Relaxed structures: In3GaP2Sb2

One point defect at a time was put into In3GaP2Sb2: In-on-Ga antisite; In vacancy (next to 4 P); Ga-on-In antisite (next to 4 P). The perfect cell has 32 atoms. Its lattice was held, and the atoms relaxed.

In3GaP2Sb2 (R3m), relaxed in r2SCAN+D3(BJ):
{"group": "R3m", "cell": {"a": 4.306, "c": 42.315}, "sites": [["Ga", "3a", 0, 0, 0.2569], ["In", "3a", 0, 0, 0.5031], ["In", "3a", 0, 0, 0.7431], ["In", "3a", 0, 0, 0.9976], ["P", "3a", 0, 0, 0.058], ["P", "3a", 0, 0, 0.3126], ["Sb", "3a", 0, 0, 0.5692], ["Sb", "3a", 0, 0, 0.8095]]}

A neutral In-on-Ga antisite in In3GaP2Sb2 (R3m), 32-atom cell, relaxed in r2SCAN:
{"group": "R3m", "cell": {"a": 8.653, "c": 42.559}, "sites": [["Ga", "9b", 0.0004, 0.5002, 0.257], ["In", "3a", 0, 0, 0.2565], ["In", "3a", 0, 0, 0.5031], ["In", "3a", 0, 0, 0.743], ["In", "3a", 0, 0, 0.9977], ["In", "9b", 0, 0.5, 0.7432], ["In", "9b", 0.0021, 0.5011, 0.5022], ["In", "9b", 0.1675, 0.3351, 0.3317], ["P", "3a", 0, 0, 0.058], ["P", "3a", 0, 0, 0.3159], ["P", "9b", 0.0001, 0.5, 0.3126], ["P", "9b", 0.1672, 0.3343, 0.3918], ["Sb", "3a", 0, 0, 0.5692], ["Sb", "3a", 0, 0, 0.8086], ["Sb", "9b", 0.0134, 0.5067, 0.568], ["Sb", "9b", 0.1668, 0.3337, 0.1429]]}

A neutral In-on-Ga antisite in In3GaP2Sb2 (R3m), 32-atom cell, relaxed in PBEsol:
{"group": "R3m", "cell": {"a": 8.609, "c": 42.346}, "sites": [["Ga", "9b", 0.1669, 0.3339, 0.0762], ["In", "3a", 0, 0, 0.0023], ["In", "3a", 0, 0, 0.2573], ["In", "3a", 0, 0, 0.4968], ["In", "3a", 0, 0, 0.7434], ["In", "9b", 0.0018, 0.5009, 0.0017], ["In", "9b", 0.1667, 0.3334, 0.5905], ["In", "9b", 0.1677, 0.3354, 0.831], ["P", "3a", 0, 0, 0.684], ["P", "3a", 0, 0, 0.9419], ["P", "9b", 0.0009, 0.5005, 0.9415], ["P", "9b", 0.1667, 0.3334, 0.0205], ["Sb", "3a", 0, 0, 0.1916], ["Sb", "3a", 0, 0, 0.4307], ["Sb", "9b", 0.0005, 0.5003, 0.1907], ["Sb", "9b", 0.1734, 0.3469, 0.7653]]}

A neutral In-on-Ga antisite in In3GaP2Sb2 (R3m), 32-atom cell, relaxed in r2SCAN+D3(BJ):
{"group": "R3m", "cell": {"a": 8.611, "c": 42.315}, "sites": [["Ga", "9b", 0.1669, 0.3338, 0.0763], ["In", "3a", 0, 0, 0.0023], ["In", "3a", 0, 0, 0.2571], ["In", "3a", 0, 0, 0.4969], ["In", "3a", 0, 0, 0.7435], ["In", "9b", 0.0018, 0.5009, 0.0017], ["In", "9b", 0.1667, 0.3333, 0.5902], ["In", "9b", 0.1677, 0.3354, 0.8311], ["P", "3a", 0, 0, 0.684], ["P", "3a", 0, 0, 0.9419], ["P", "9b", 0.001, 0.5005, 0.9415], ["P", "9b", 0.1667, 0.3334, 0.0207], ["Sb", "3a", 0, 0, 0.1915], ["Sb", "3a", 0, 0, 0.4308], ["Sb", "9b", 0.0004, 0.5002, 0.1905], ["Sb", "9b", 0.1734, 0.3468, 0.7653]]}

A neutral In vacancy (next to 4 P) in In3GaP2Sb2 (R3m), 32-atom cell, relaxed in r2SCAN:
{"group": "R3m", "cell": {"a": 8.653, "c": 42.559}, "sites": [["Ga", "3a", 0, 0, 0.2587], ["Ga", "9b", 0.1668, 0.3337, 0.5936], ["In", "3a", 0, 0, 0.5035], ["In", "3a", 0, 0, 0.7413], ["In", "9b", 0.011, 0.5055, 0.7399], ["In", "9b", 0.1673, 0.3345, 0.8374], ["In", "9b", 0.1702, 0.3403, 0.3301], ["P", "3a", 0, 0, 0.0522], ["P", "3a", 0, 0, 0.3138], ["P", "9b", 0.0012, 0.5006, 0.0577], ["P", "9b", 0.1693, 0.3386, 0.6476], ["Sb", "3a", 0, 0, 0.5697], ["Sb", "3a", 0, 0, 0.8089], ["Sb", "9b", 0.0004, 0.5002, 0.5702], ["Sb", "9b", 0.0012, 0.5006, 0.8081]]}

A neutral In vacancy (next to 4 P) in In3GaP2Sb2 (R3m), 32-atom cell, relaxed in PBEsol:
{"group": "R3m", "cell": {"a": 8.609, "c": 42.346}, "sites": [["Ga", "3a", 0, 0, 0.741], ["Ga", "9b", 0.0004, 0.5002, 0.7391], ["In", "3a", 0, 0, 0.259], ["In", "3a", 0, 0, 0.4964], ["In", "9b", 0.0016, 0.5008, 0.4957], ["In", "9b", 0.0091, 0.5045, 0.0033], ["In", "9b", 0.1735, 0.3469, 0.5941], ["P", "3a", 0, 0, 0.6857], ["P", "3a", 0, 0, 0.9506], ["P", "9b", 0.0124, 0.5062, 0.6847], ["P", "9b", 0.1674, 0.3348, 0.2756], ["Sb", "3a", 0, 0, 0.1913], ["Sb", "3a", 0, 0, 0.4299], ["Sb", "9b", 0.167, 0.334, 0.763], ["Sb", "9b", 0.1675, 0.3349, 0.5257]]}

A neutral In vacancy (next to 4 P) in In3GaP2Sb2 (R3m), 32-atom cell, relaxed in r2SCAN+D3(BJ):
{"group": "R3m", "cell": {"a": 8.611, "c": 42.315}, "sites": [["Ga", "3a", 0, 0, 0.7412], ["Ga", "9b", 0.0009, 0.5004, 0.7395], ["In", "3a", 0, 0, 0.2588], ["In", "3a", 0, 0, 0.4964], ["In", "9b", 0.0015, 0.5007, 0.4959], ["In", "9b", 0.0078, 0.5039, 0.0033], ["In", "9b", 0.1726, 0.3452, 0.5938], ["P", "3a", 0, 0, 0.686], ["P", "3a", 0, 0, 0.9489], ["P", "9b", 0.0088, 0.5044, 0.6852], ["P", "9b", 0.1673, 0.3345, 0.2756], ["Sb", "3a", 0, 0, 0.1911], ["Sb", "3a", 0, 0, 0.4301], ["Sb", "9b", 0.1669, 0.3338, 0.7631], ["Sb", "9b", 0.1673, 0.3345, 0.5255]]}

A neutral Ga-on-In antisite (next to 4 P) in In3GaP2Sb2 (R3m), 32-atom cell, relaxed in r2SCAN:
{"group": "R3m", "cell": {"a": 8.653, "c": 42.559}, "sites": [["Ga", "3a", 0, 0, 0.2568], ["Ga", "3a", 0, 0, 0.9981], ["Ga", "9b", 0.1685, 0.337, 0.5912], ["In", "3a", 0, 0, 0.5036], ["In", "3a", 0, 0, 0.7431], ["In", "9b", 0.0003, 0.5001, 0.9976], ["In", "9b", 0.0018, 0.5009, 0.7423], ["In", "9b", 0.167, 0.334, 0.8362], ["P", "3a", 0, 0, 0.0547], ["P", "3a", 0, 0, 0.3124], ["P", "9b", 0.1668, 0.3337, 0.3912], ["P", "9b", 0.1741, 0.3482, 0.647], ["Sb", "3a", 0, 0, 0.5708], ["Sb", "3a", 0, 0, 0.8095], ["Sb", "9b", 0.0001, 0.5, 0.5691], ["Sb", "9b", 0.1668, 0.3337, 0.1425]]}

A neutral Ga-on-In antisite (next to 4 P) in In3GaP2Sb2 (R3m), 32-atom cell, relaxed in PBEsol:
{"group": "R3m", "cell": {"a": 8.609, "c": 42.346}, "sites": [["Ga", "3a", 0, 0, 0.002], ["Ga", "3a", 0, 0, 0.7431], ["Ga", "9b", 0.0036, 0.5018, 0.742], ["In", "3a", 0, 0, 0.2572], ["In", "3a", 0, 0, 0.4961], ["In", "9b", 0.0001, 0.5, 0.0026], ["In", "9b", 0.0008, 0.5004, 0.497], ["In", "9b", 0.1676, 0.3353, 0.5914], ["P", "3a", 0, 0, 0.6874], ["P", "3a", 0, 0, 0.9452], ["P", "9b", 0.0003, 0.5002, 0.9421], ["P", "9b", 0.0147, 0.5074, 0.6861], ["Sb", "3a", 0, 0, 0.1906], ["Sb", "3a", 0, 0, 0.4292], ["Sb", "9b", 0.0006, 0.5003, 0.1911], ["Sb", "9b", 0.1667, 0.3334, 0.7642]]}

A neutral Ga-on-In antisite (next to 4 P) in In3GaP2Sb2 (R3m), 32-atom cell, relaxed in r2SCAN+D3(BJ):
{"group": "R3m", "cell": {"a": 8.611, "c": 42.315}, "sites": [["Ga", "3a", 0, 0, 0.0019], ["Ga", "3a", 0, 0, 0.7432], ["Ga", "9b", 0.0037, 0.5019, 0.7422], ["In", "3a", 0, 0, 0.257], ["In", "3a", 0, 0, 0.4963], ["In", "9b", 0.0008, 0.5004, 0.4971], ["In", "9b", 0.1667, 0.3334, 0.3358], ["In", "9b", 0.1676, 0.3352, 0.5911], ["P", "3a", 0, 0, 0.6875], ["P", "3a", 0, 0, 0.9452], ["P", "9b", 0.0003, 0.5002, 0.9421], ["P", "9b", 0.0151, 0.5075, 0.6863], ["Sb", "3a", 0, 0, 0.1905], ["Sb", "3a", 0, 0, 0.4292], ["Sb", "9b", 0.0005, 0.5002, 0.191], ["Sb", "9b", 0.1667, 0.3334, 0.7642]]}
